Relaxed structures: InN

Films of InN with (110) faces were cut to different thicknesses. Each has the bulk's composition, and bare surfaces. The in-plane lattice was held at the bulk's, and all atoms relaxed.

InN (F-43m), relaxed in BLYP (SIESTA):
{"group": "F-43m", "cell": {"a": 5.159}, "sites": [["In", "4a", 0, 0, 0], ["N", "4d", 0.25, 0.25, 0.75]]}

The (110) surface of InN (F-43m), 3.5 Å film, relaxed in PBEsol (VASP):
4
Lattice="3.5277 0 0 0 4.989 0 0 0 14.7639" pbc="T T F"
N 0 1.388 6.47
In 1.764 2.354 6.862
In 0 4.849 7.902
N 1.764 3.882 8.293

The (110) surface of InN (F-43m), 3.5 Å film, relaxed in BLYP (SIESTA):
4
Lattice="3.6478 0 0 0 5.1587 0 0 0 14.7639" pbc="T T F"
N 0 1.43 6.45
In 1.824 2.439 6.835
In 0 5.018 7.929
N 1.824 4.009 8.314

The (110) surface of InN (F-43m), 7.1 Å film, relaxed in PBEsol (VASP):
8
Lattice="3.5277 0 0 0 4.989 0 0 0 18.2916" pbc="T T F"
N 0 1.297 6.445
In 1.764 2.332 6.716
In 0 0.043 8.198
N 1.764 3.811 8.268
N 0 1.317 10.024
In 1.764 2.538 10.094
In 0 4.827 11.575
N 1.764 3.791 11.847

The (110) surface of InN (F-43m), 7.1 Å film, relaxed in BLYP (SIESTA):
8
Lattice="3.6478 0 0 0 5.1587 0 0 0 18.2916" pbc="T T F"
N 0 1.34 6.345
In 1.824 2.416 6.62
In 0 0.043 8.153
N 1.824 3.939 8.233
N 0 1.36 10.059
In 1.824 2.622 10.138
In 0 4.995 11.671
N 1.824 3.92 11.947

The (110) surface of InN (F-43m), 10.6 Å film, relaxed in PBEsol (VASP):
12
Lattice="3.5277 0 0 0 4.989 0 0 0 21.8193" pbc="T T F"
N 0 1.272 6.444
In 1.764 2.306 6.704
In 0 0.029 8.217
N 1.764 3.794 8.255
N 0 1.287 10.015
In 1.764 2.537 10.049
In 0 0.043 11.77
N 1.764 3.782 11.804
N 0 1.3 13.564
In 1.764 2.523 13.602
In 0 4.8 15.115
N 1.764 3.766 15.375

The (110) surface of InN (F-43m), 10.6 Å film, relaxed in BLYP (SIESTA):
12
Lattice="3.6478 0 0 0 5.1587 0 0 0 21.8193" pbc="T T F"
N 0 1.314 6.283
In 1.824 2.388 6.548
In 0 0.031 8.116
N 1.824 3.923 8.161
N 0 1.33 9.984
In 1.824 2.621 10.023
In 0 0.042 11.796
N 1.824 3.91 11.835
N 0 1.344 13.658
In 1.824 2.61 13.704
In 0 4.967 15.271
N 1.824 3.893 15.537

The (110) surface of InN (F-43m), 14.1 Å film, relaxed in PBEsol (VASP):
16
Lattice="3.5277 0 0 0 4.989 0 0 0 25.347" pbc="T T F"
N 0 1.26 6.443
In 1.764 2.294 6.701
In 0 0.019 8.217
N 1.764 3.783 8.252
N 0 1.274 10.015
In 1.764 2.523 10.042
In 0 0.037 11.783
N 1.764 3.777 11.794
N 0 1.282 13.553
In 1.764 2.531 13.564
In 0 0.028 15.305
N 1.764 3.768 15.332
N 0 1.289 17.095
In 1.764 2.513 17.13
In 0 4.789 18.646
N 1.764 3.755 18.904

The (110) surface of InN (F-43m), 14.1 Å film, relaxed in BLYP (SIESTA):
16
Lattice="3.6478 0 0 0 5.1587 0 0 0 25.347" pbc="T T F"
N 0 1.302 6.223
In 1.824 2.375 6.487
In 0 0.02 8.059
N 1.824 3.912 8.101
N 0 1.317 9.926
In 1.824 2.607 9.957
In 0 0.038 11.752
N 1.824 3.906 11.765
N 0 1.327 13.582
In 1.824 2.617 13.595
In 0 0.027 15.39
N 1.824 3.896 15.421
N 0 1.332 17.246
In 1.824 2.6 17.288
In 0 4.955 18.86
N 1.824 3.881 19.124
